Crystal record: VWGe4 (P4/mmm)

The starting structure is that of WMoSi4 (P4/mmm), with Si replaced by Ge and Mo replaced by V.

The geometry is from PBEsol (420 eV cutoff) under symmetry constraints. Values from the machine-learned potential MACE-MPA-0 follow a separate relaxation.

Computing times, on virtual CPUs of a shared Intel Xeon (Granite Rapids) server
Method | k-points | One run
PBEsol | 12×12×5 | 49 s on 1 CPU
r2SCAN | 12×12×5 | 1.7 min on 1 CPU
MACE-MPA-0 | n/a | under 1 s on 1 CPU
One run is the wall time to compute the 6-atom cell from scratch, at fixed geometry with those k-points, plus any analysis of its bands, orbitals and charges, which differs between methods.

The plasma energy is the unscreened one, from the bands' slopes on the Fermi surface, which was sampled on a fine grid of its own, and not on the k-mesh. It is not the plasmon's energy, which is shifted by transitions between bands. Among metals that have been measured, Drude fits to optical data mostly come within 10% of such values for simple and noble metals. They are up to about 40% lower for transition metals and their compounds, and lower still for strongly correlated ones. The mean over directions is a root mean square, and can be far from the value in any one direction: here the values in the basal plane and along c differ by a factor of up to 1.8. Spin-orbit coupling can matter with W: in tests on metals with 5d elements, it lowered the plasma energy by 5% typically and 17% at most. The resistivity is only the part that phonons cause in a perfect, ordered crystal, by the Boltzmann equation with harmonic phonons and no thermal expansion. In tests, half of 39 compounds measured 1.2 to 2 times PBEsol's, in part from their defects. A third measured more, carbides often several times as much, and a few somewhat less. Spin-orbit coupling is left out, and can matter with W: in tests with Ta, W, Re, Ir and Pt, leaving it out put the resistivity 4 to 36% low. The mean over directions is the inverse of the mean conductivity, and is near a polycrystal's value.

The crystal is tetragonal (P4/mmm). Its primitive cell in POSCAR format:
VWGe4
1.0
3.2723 0 0
0 3.2723 0
0 0 8.1693
V Ge W
1 4 1
Direct
0 0 0
0.5 0.5 0.1577
0 0 0.6668
0 0 0.3332
0.5 0.5 0.8423
0.5 0.5 0.5

Property | PBEsol | MACE-MPA-0
Formation energy (eV/atom) | −0.141 | −0.041
Volume per atom (Å³) | 14.58 | 15.15
Resistivity from phonons at 300 K (mean over directions), in μΩ cm | 20.3 | n/a
Drude plasma energy (mean over directions), in eV | 3.52 | n/a

It has no band gap in PBEsol, and the states at the Fermi level are mainly V d and W d.

At 0 K, PBEsol finds no imaginary vibration in a supercell of 108 atoms.